Relaxed structures: Pb2Ge3C

Hydrostatic pressure was applied to Pb2Ge3C. The atoms and the lattice relaxed at each pressure.

Pb2Ge3C (Cm), relaxed in r2SCAN+rVV10+SOC (our DFT code):
{"group": "Cm", "cell": {"a": 13.339, "b": 4.028, "c": 5.799, "beta": 114.96}, "sites": [["C", "2a", 0.321, 0.5, 0.5901], ["Ge", "2a", 0.01, 0.5, 0.283], ["Ge", "2a", 0.1702, 0, 0.8844], ["Ge", "2a", 0.1892, 0.5, 0.6595], ["Pb", "2a", 0.3269, 0, 0.3752], ["Pb", "2a", 0.4826, 0.5, 0.9578]]}

Pb2Ge3C (Cm), relaxed in LDA (CP2K):
{"group": "Cm", "cell": {"a": 13.097, "b": 3.958, "c": 5.682, "beta": 114.95}, "sites": [["C", "2a", 0.3217, 0.5, 0.5902], ["Ge", "2a", 0.0088, 0.5, 0.2791], ["Ge", "2a", 0.1702, 0, 0.8876], ["Ge", "2a", 0.1889, 0.5, 0.6593], ["Pb", "2a", 0.3278, 0, 0.3761], ["Pb", "2a", 0.4826, 0.5, 0.9577]]}

Pb2Ge3C (Cm), at 2 GPa, relaxed in r2SCAN+rVV10+SOC (our DFT code):
{"group": "Cm", "cell": {"a": 13.215, "b": 3.988, "c": 5.741, "beta": 114.92}, "sites": [["C", "2a", 0.3212, 0.5, 0.5892], ["Ge", "2a", 0.01, 0.5, 0.2834], ["Ge", "2a", 0.1702, 0, 0.8849], ["Ge", "2a", 0.1891, 0.5, 0.6599], ["Pb", "2a", 0.3269, 0, 0.3746], ["Pb", "2a", 0.4827, 0.5, 0.958]]}

Pb2Ge3C (Cm), at 2 GPa, relaxed in HSE06 (our DFT code):
{"group": "Cm", "cell": {"a": 13.244, "b": 4.01, "c": 5.746, "beta": 114.88}, "sites": [["C", "2a", 0.3218, 0.5, 0.5893], ["Ge", "2a", 0.0099, 0.5, 0.2822], ["Ge", "2a", 0.1698, 0, 0.8848], ["Ge", "2a", 0.1896, 0.5, 0.66], ["Pb", "2a", 0.327, 0, 0.3759], ["Pb", "2a", 0.4819, 0.5, 0.9578]]}

Pb2Ge3C (Cm), at 4 GPa, relaxed in r2SCAN+rVV10+SOC (our DFT code):
{"group": "Cm", "cell": {"a": 13.107, "b": 3.954, "c": 5.69, "beta": 114.89}, "sites": [["C", "2a", 0.3214, 0.5, 0.5884], ["Ge", "2a", 0.01, 0.5, 0.2839], ["Ge", "2a", 0.1701, 0, 0.8852], ["Ge", "2a", 0.189, 0.5, 0.6603], ["Pb", "2a", 0.3268, 0, 0.3741], ["Pb", "2a", 0.4827, 0.5, 0.9582]]}

Pb2Ge3C (Cm), at 4 GPa, relaxed in HSE06 (our DFT code):
{"group": "Cm", "cell": {"a": 13.135, "b": 3.974, "c": 5.694, "beta": 114.83}, "sites": [["C", "2a", 0.3219, 0.5, 0.5885], ["Ge", "2a", 0.0099, 0.5, 0.2827], ["Ge", "2a", 0.1698, 0, 0.8853], ["Ge", "2a", 0.1895, 0.5, 0.6603], ["Pb", "2a", 0.3269, 0, 0.3753], ["Pb", "2a", 0.4819, 0.5, 0.9579]]}

Pb2Ge3C (Cm), at 6 GPa, relaxed in r2SCAN (our DFT code):
{"group": "Cm", "cell": {"a": 13.087, "b": 3.939, "c": 5.682, "beta": 114.9}, "sites": [["C", "2a", 0.3213, 0.5, 0.5884], ["Ge", "2a", 0.0105, 0.5, 0.2857], ["Ge", "2a", 0.1698, 0, 0.8841], ["Ge", "2a", 0.1892, 0.5, 0.6603], ["Pb", "2a", 0.3266, 0, 0.3734], ["Pb", "2a", 0.4826, 0.5, 0.9581]]}

Pb2Ge3C (Cm), at 6 GPa, relaxed in PBEsol (our DFT code):
{"group": "Cm", "cell": {"a": 13.061, "b": 3.911, "c": 5.675, "beta": 114.95}, "sites": [["C", "2a", 0.3218, 0.5, 0.5873], ["Ge", "2a", 0.0105, 0.5, 0.2877], ["Ge", "2a", 0.1694, 0, 0.8846], ["Ge", "2a", 0.1901, 0.5, 0.6606], ["Pb", "2a", 0.3262, 0, 0.3734], ["Pb", "2a", 0.4819, 0.5, 0.9565]]}

Pb2Ge3C (Cm), at 6 GPa, relaxed in r2SCAN+rVV10+SOC (our DFT code):
{"group": "Cm", "cell": {"a": 13.01, "b": 3.925, "c": 5.642, "beta": 114.85}, "sites": [["C", "2a", 0.3215, 0.5, 0.5877], ["Ge", "2a", 0.0101, 0.5, 0.2844], ["Ge", "2a", 0.17, 0, 0.8854], ["Ge", "2a", 0.189, 0.5, 0.6607], ["Pb", "2a", 0.3267, 0, 0.3736], ["Pb", "2a", 0.4826, 0.5, 0.9584]]}

Pb2Ge3C (Cm), at 6 GPa, relaxed in HSE06 (our DFT code):
{"group": "Cm", "cell": {"a": 13.04, "b": 3.943, "c": 5.647, "beta": 114.8}, "sites": [["C", "2a", 0.3221, 0.5, 0.5877], ["Ge", "2a", 0.01, 0.5, 0.2833], ["Ge", "2a", 0.1697, 0, 0.8855], ["Ge", "2a", 0.1895, 0.5, 0.6607], ["Pb", "2a", 0.3269, 0, 0.3748], ["Pb", "2a", 0.4819, 0.5, 0.958]]}

Pb2Ge3C (Cm), at 6 GPa, relaxed in LDA (CP2K):
{"group": "Cm", "cell": {"a": 12.789, "b": 3.863, "c": 5.532, "beta": 114.86}, "sites": [["C", "2a", 0.3221, 0.5, 0.5878], ["Ge", "2a", 0.0089, 0.5, 0.2802], ["Ge", "2a", 0.17, 0, 0.8885], ["Ge", "2a", 0.1885, 0.5, 0.6603], ["Pb", "2a", 0.3277, 0, 0.3747], ["Pb", "2a", 0.4828, 0.5, 0.9586]]}
